Computed properties of Na2CaHfTe4 (P2/m)

The starting structure is a calculated one from the Alexandria database (agm004833148).

HSE06: hybrid DFT (our DFT code), gave the structure
r2SCAN: meta-GGA DFT (our DFT code), relaxed for itself
PET-MAD-S 1.6: machine-learned potential, relaxed for itself

Computing times, on virtual CPUs of a shared AMD EPYC server
Method | k-points | One run
HSE06 (our DFT code) | 4×6×4 | 60 s on 4 CPUs
r2SCAN (our DFT code) | 4×6×4 | 96 s on 1 CPU
SCAN (VASP) | 4×6×4 | not given
DD-PBE0 (VASP) | 2×3×2 | not given
PET-MAD-S 1.6 | n/a | under 1 s on 1 CPU
One run is the wall time to compute the 8-atom cell from scratch, at fixed geometry with those k-points, plus any analysis of its bands, orbitals and charges, which differs between methods. One run of DD-PBE0 (VASP) leaves out the run for its permittivity.

Spin-orbit coupling is left out of the properties listed below, though the crystal holds Te.

The crystal is monoclinic (P2/m). Its primitive cell in JSON:
{"lattice_angstrom": [[7.6123, 0.0, -0.0015], [0.0, 4.3042, 0.0], [-2.4012, 0.0, 7.4842]], "species": ["Na", "Na", "Ca", "Te", "Te", "Te", "Te", "Hf"], "fractional": [[0.0, 0.0, 0.0], [0.5, 0.5, 0.0], [0.0, 0.5, 0.5], [0.2664, 0.0, 0.7288], [0.7336, 0.0, 0.2712], [0.2785, 0.5, 0.2785], [0.7215, 0.5, 0.7215], [0.5, 0.0, 0.5]]}

Na has 6 Te at 3.15 to 3.36 Å; Ca has 6 Te at 3.12 to 3.13 Å; Hf has 6 Te at 2.89 to 2.95 Å.

Property | HSE06 | r2SCAN | PET-MAD-S 1.6
Band gap (eV) | 0.90 | 0.57 | n/a
Formation energy (eV/atom) | −1.236 | −1.282 | −1.296
Volume per atom (Å³) | 30.65 | 30.59 | 30.32
Bulk modulus (GPa) | 30 | 31 | 32
Harmonic-mean hole mass (m_e) | n/a | 0.33 | n/a
Shear modulus (GPa) | 19 | 20 | 19

In HSE06 the gap is direct. LDA in the program VASP disagrees on the band gap, giving 0.03 eV. Local-orbital PBEsol in the program CP2K disagrees on the band gap, giving 0.15 eV.

At 0 K, PBEsol in our DFT code finds no imaginary vibration at the zone centre.